Computed properties of Hf2Mo2C3Si (P3m1)

The starting structure is that of Nb4C3Si (P6_3/mmc), with Nb replaced by equal parts of Hf and Mo in one ordered arrangement.

Our DFT code relaxed the cell in r2SCAN, with our DFT code's soft PAW datasets, plane waves to 500 eV, Gaussian smearing of 0.1 eV. A copy was also relaxed with the machine-learned potential PET-OMat-S, the hybrid HSE06 (our DFT code) and the hybrid HISS (our DFT code).

Computing times, on virtual CPUs of a shared AMD EPYC server
Method | k-points | One run
r2SCAN (our DFT code) | 11×11×2 | 2.2 min on 1 CPU
r2SCAN (VASP) | 11×11×2 | not given
r2SCAN-L (VASP) | 11×11×2 | not given
LAK (VASP) | 11×11×2 | not given
HSE06 (our DFT code) | 10×10×2 | 83 s on 8 CPUs
HISS (our DFT code) | 10×10×2 | 1.7 min on 8 CPUs
PET-OMat-S | n/a | under 1 s on 1 CPU
PBEsol+DMFT (w2dynamics) | 12×12×2 | not given
One run is the wall time to compute the 16-atom cell from scratch, at fixed geometry with those k-points, plus any analysis of its bands, orbitals and charges, which differs between methods. DMFT's k-points and times are for primitive cells, which can have fewer atoms, and one run covers its bands and all the iterations of its loop.

The formation energy's elemental references include diamond-cubic C. HSE06 tends to make a metal's bands too wide and its moments too large, so a GGA is often nearer to measurement. HISS tends to make a metal's bands too wide and its moments too large, so a GGA is often nearer to measurement. HISS is a doubly range-separated hybrid on PBE, with exact exchange only at middle range. The density of states is a broadened average over interpolated bands, and can be 20% or more from the value at the Fermi level itself.

Property | Method and value
Formation energy (eV/atom) | r2SCAN gives −0.529, PET-OMat-S gives −0.507, HSE06 gives −0.482
Bulk modulus (GPa) | PET-OMat-S gives 222
Density of states within 0.4 eV of E_F (states/eV per atom) | r2SCAN gives 0.41, HSE06 gives 0.32, HISS gives 0.30

At 0 K, PBEsol in our DFT code finds no imaginary vibration at the zone centre, though PET-OMat-S finds it unstable, with imaginary vibration in a supercell of 64 atoms (down to 33i cm⁻¹).

The crystal is trigonal (P3m1). Its primitive cell in POSCAR format:
Hf2Mo2C3Si
1.0
3.1918 0 0
-1.5959 2.7642 0
0 0 22.9323
C Si Mo Hf
6 2 4 4
Direct
0.3333 0.6667 0.0096
0.3333 0.6667 0.495
0.6667 0.3333 0.8902
0 0 0.1177
0 0 0.3871
0.6667 0.3333 0.6136
0 0 0.7438
0.6667 0.3333 0.2426
0.6667 0.3333 0.0637
0.6667 0.3333 0.4401
0.3333 0.6667 0.1625
0.3333 0.6667 0.6637
0 0 0.9484
0 0 0.5547
0.3333 0.6667 0.8336
0.3333 0.6667 0.3338